Relaxed structures: Sr5Ga2

Films of Sr5Ga2 were cut with (001) or (100) faces. Each has the bulk's composition, and bare surfaces. The in-plane lattice was held at the bulk's, and all atoms relaxed.

Sr5Ga2 (C2/c), relaxed in PBEsol:
{"group": "C2/c", "cell": {"a": 18.143, "b": 7.422, "c": 8.157, "beta": 99.05}, "sites": [["Ga", "8f", 0.1105, 0.216, 0.5748], ["Sr", "4e", 0, 0.0677, 0.25], ["Sr", "8f", 0.0874, 0.383, 0.9269], ["Sr", "8f", 0.2185, 0.0718, 0.3199]]}

Sr5Ga2 (C2/c), relaxed in r2SCAN+D3(BJ):
{"group": "C2/c", "cell": {"a": 18.276, "b": 7.493, "c": 8.228, "beta": 99.42}, "sites": [["Ga", "8f", 0.1107, 0.2179, 0.0755], ["Sr", "4e", 0, 0.0664, 0.75], ["Sr", "8f", 0.0871, 0.3835, 0.4272], ["Sr", "8f", 0.2182, 0.0697, 0.8235]]}

The (001) surface of Sr5Ga2 (C2/c), 8.1 Å film, relaxed in r2SCAN:
14
Lattice="7.5404 -0.0003 0 -3.7696 9.214 0 0 0 19.8822" pbc="T T F"
Sr -0.863 7.969 6.556
Ga 1.716 1.875 6.968
Sr 3.01 4.869 7.114
Sr 3.226 8.96 8.106
Sr -0.787 3.533 8.303
Ga -2.337 6.432 8.974
Sr 3.072 1.294 9.636
Sr 0.698 6.622 10.246
Ga 6.107 1.483 10.908
Sr 4.558 4.383 11.579
Sr -3.225 8.17 11.776
Sr 0.76 3.047 12.769
Ga 2.055 6.04 12.914
Sr 0.863 9.161 13.326

The (001) surface of Sr5Ga2 (C2/c), 8.1 Å film, relaxed in PBEsol:
14
Lattice="7.4222 0.0001 0 -3.7102 9.068 0 0 0 19.8822" pbc="T T F"
Sr -0.825 7.785 6.605
Ga 1.691 1.813 6.969
Sr 2.962 4.784 7.184
Sr 3.167 8.803 8.111
Sr -0.766 3.486 8.323
Ga -2.301 6.336 9.016
Sr 3.001 1.255 9.633
Sr 0.711 6.535 10.25
Ga 6.013 1.455 10.866
Sr 4.478 4.305 11.559
Sr -3.166 8.056 11.771
Sr 0.75 3.006 12.698
Ga 2.02 5.977 12.913
Sr 4.536 0.005 13.278

The (001) surface of Sr5Ga2 (C2/c), 8.1 Å film, relaxed in r2SCAN+D3(BJ):
14
Lattice="7.4885 -0.0004 0 -3.7438 9.1385 0 0 0 19.8822" pbc="T T F"
Sr -0.851 7.898 6.56
Ga 1.705 1.859 6.962
Sr 2.974 4.844 7.073
Sr 3.192 8.885 8.109
Sr -0.813 3.498 8.275
Ga -2.336 6.373 8.976
Sr 3.038 1.313 9.644
Sr 0.706 6.538 10.238
Ga 6.08 1.478 10.906
Sr 4.557 4.353 11.607
Sr -3.192 8.103 11.773
Sr 0.77 3.006 12.81
Ga 2.039 5.992 12.92
Sr 0.851 9.091 13.322

The (100) surface of Sr5Ga2 (C2/c), 9.0 Å film, relaxed in r2SCAN:
14
Lattice="8.3037 0.0003 0 -0.0003 7.5404 0 0 0 20.8262" pbc="T T F"
Sr 0.594 3.226 6.569
Sr 4.747 4.312 6.569
Ga 6.518 2.279 8.385
Ga 2.366 5.261 8.383
Sr 3.628 0.731 8.605
Sr 7.778 6.809 8.606
Sr 0.632 3.277 10.413
Sr 4.783 4.265 10.413
Sr 5.94 0.733 12.22
Sr 1.787 6.811 12.221
Ga 3.049 2.281 12.443
Ga 7.2 5.263 12.441
Sr 0.668 3.23 14.257
Sr 4.82 4.316 14.257

The (100) surface of Sr5Ga2 (C2/c), 9.0 Å film, relaxed in PBEsol:
14
Lattice="8.1579 0.0002 0 -0.0004 7.4222 0 0 0 20.8262" pbc="T T F"
Sr 0.591 3.149 6.608
Sr 4.671 4.269 6.608
Ga 6.392 2.245 8.42
Ga 2.313 5.176 8.415
Sr 3.54 0.747 8.651
Sr 7.619 6.673 8.654
Sr 0.622 3.192 10.413
Sr 4.698 4.232 10.413
Sr 5.858 0.751 12.173
Sr 1.779 6.677 12.175
Ga 3.006 2.248 12.411
Ga 7.085 5.179 12.406
Sr 0.648 3.155 14.218
Sr 4.728 4.275 14.218

The (100) surface of Sr5Ga2 (C2/c), 9.0 Å film, relaxed in r2SCAN+D3(BJ):
14
Lattice="8.2332 0.0003 0 -0.0003 7.4885 0 0 0 20.8262" pbc="T T F"
Sr 0.598 3.191 6.565
Sr 4.714 4.297 6.565
Ga 6.466 2.265 8.388
Ga 2.349 5.224 8.386
Sr 3.585 0.738 8.613
Sr 7.7 6.751 8.614
Sr 0.627 3.249 10.413
Sr 4.742 4.242 10.413
Sr 5.902 0.739 12.212
Sr 1.784 6.753 12.213
Ga 3.02 2.266 12.44
Ga 7.136 5.225 12.438
Sr 0.654 3.193 14.261
Sr 4.771 4.299 14.261
